Relaxed structures: ReSTe

Biaxial strain was applied to ReSTe in the (111) plane. Positive strain is tensile. The atoms and the rest of the lattice relaxed, so that the only stress is the imposed one.

ReSTe (F-43m), +1% biaxial strain in the (111) plane, relaxed in r2SCAN:
{"group": "R3m", "cell": {"a": 7.238, "c": 17.458}, "sites": [["Re", "3a", 0, 0, 0.0975], ["Re", "9b", 0.0748, 0.5374, 0.6341], ["S", "3a", 0, 0, 0.8713], ["S", "9b", 0.0061, 0.5031, 0.3761], ["Te", "3a", 0, 0, 0.372], ["Te", "9b", 0.0087, 0.5043, 0.8762]]}

ReSTe (F-43m), +1% biaxial strain in the (111) plane, relaxed in PBEsol:
{"group": "R3m", "cell": {"a": 7.161, "c": 17.25}, "sites": [["Re", "3a", 0, 0, 0.902], ["Re", "9b", 0.2037, 0.4073, 0.6993], ["S", "3a", 0, 0, 0.1303], ["S", "9b", 0.1719, 0.3437, 0.9566], ["Te", "3a", 0, 0, 0.6275], ["Te", "9b", 0.1698, 0.3396, 0.4575]]}

ReSTe (F-43m), +2% biaxial strain in the (111) plane, relaxed in r2SCAN:
{"group": "R3m", "cell": {"a": 7.31, "c": 17.348}, "sites": [["Re", "3a", 0, 0, 0.0978], ["Re", "9b", 0.076, 0.538, 0.634], ["S", "3a", 0, 0, 0.871], ["S", "9b", 0.0032, 0.5016, 0.3761], ["Te", "3a", 0, 0, 0.3717], ["Te", "9b", 0.0099, 0.5049, 0.8764]]}

ReSTe (F-43m), +2% biaxial strain in the (111) plane, relaxed in PBEsol:
{"group": "R3m", "cell": {"a": 7.232, "c": 17.148}, "sites": [["Re", "3a", 0, 0, 0.0982], ["Re", "9b", 0.0749, 0.5375, 0.6339], ["S", "3a", 0, 0, 0.8694], ["S", "9b", 0.0073, 0.5036, 0.3767], ["Te", "3a", 0, 0, 0.3723], ["Te", "9b", 0.0077, 0.5038, 0.8761]]}

ReSTe (F-43m), +3% biaxial strain in the (111) plane, relaxed in r2SCAN:
{"group": "R3m", "cell": {"a": 7.381, "c": 17.253}, "sites": [["Re", "3a", 0, 0, 0.902], ["Re", "9b", 0.2052, 0.4104, 0.6994], ["S", "3a", 0, 0, 0.1293], ["S", "9b", 0.1668, 0.3335, 0.9573], ["Te", "3a", 0, 0, 0.6284], ["Te", "9b", 0.1723, 0.3447, 0.4567]]}

ReSTe (F-43m), +3% biaxial strain in the (111) plane, relaxed in PBEsol:
{"group": "R3m", "cell": {"a": 7.302, "c": 17.048}, "sites": [["Re", "3a", 0, 0, 0.0984], ["Re", "9b", 0.0759, 0.538, 0.6337], ["S", "3a", 0, 0, 0.869], ["S", "9b", 0.0042, 0.5021, 0.3766], ["Te", "3a", 0, 0, 0.3722], ["Te", "9b", 0.0092, 0.5046, 0.8764]]}

ReSTe (F-43m), +3% biaxial strain in the (111) plane, other dimensions held, relaxed in r2SCAN:
{"group": "R3m", "cell": {"a": 7.381, "c": 17.554}, "sites": [["Re", "3a", 0, 0, 0.9027], ["Re", "9b", 0.2052, 0.4103, 0.6991], ["S", "3a", 0, 0, 0.1274], ["S", "9b", 0.0007, 0.5003, 0.6244], ["Te", "3a", 0, 0, 0.6292], ["Te", "9b", 0.173, 0.346, 0.4567]]}

ReSTe (F-43m), +3% biaxial strain in the (111) plane, other dimensions held, relaxed in PBEsol:
{"group": "R3m", "cell": {"a": 7.302, "c": 17.366}, "sites": [["Re", "3a", 0, 0, 0.0978], ["Re", "9b", 0.0759, 0.5379, 0.6341], ["S", "3a", 0, 0, 0.8711], ["S", "9b", 0.0032, 0.5016, 0.3761], ["Te", "3a", 0, 0, 0.3713], ["Te", "9b", 0.0109, 0.5054, 0.8764]]}
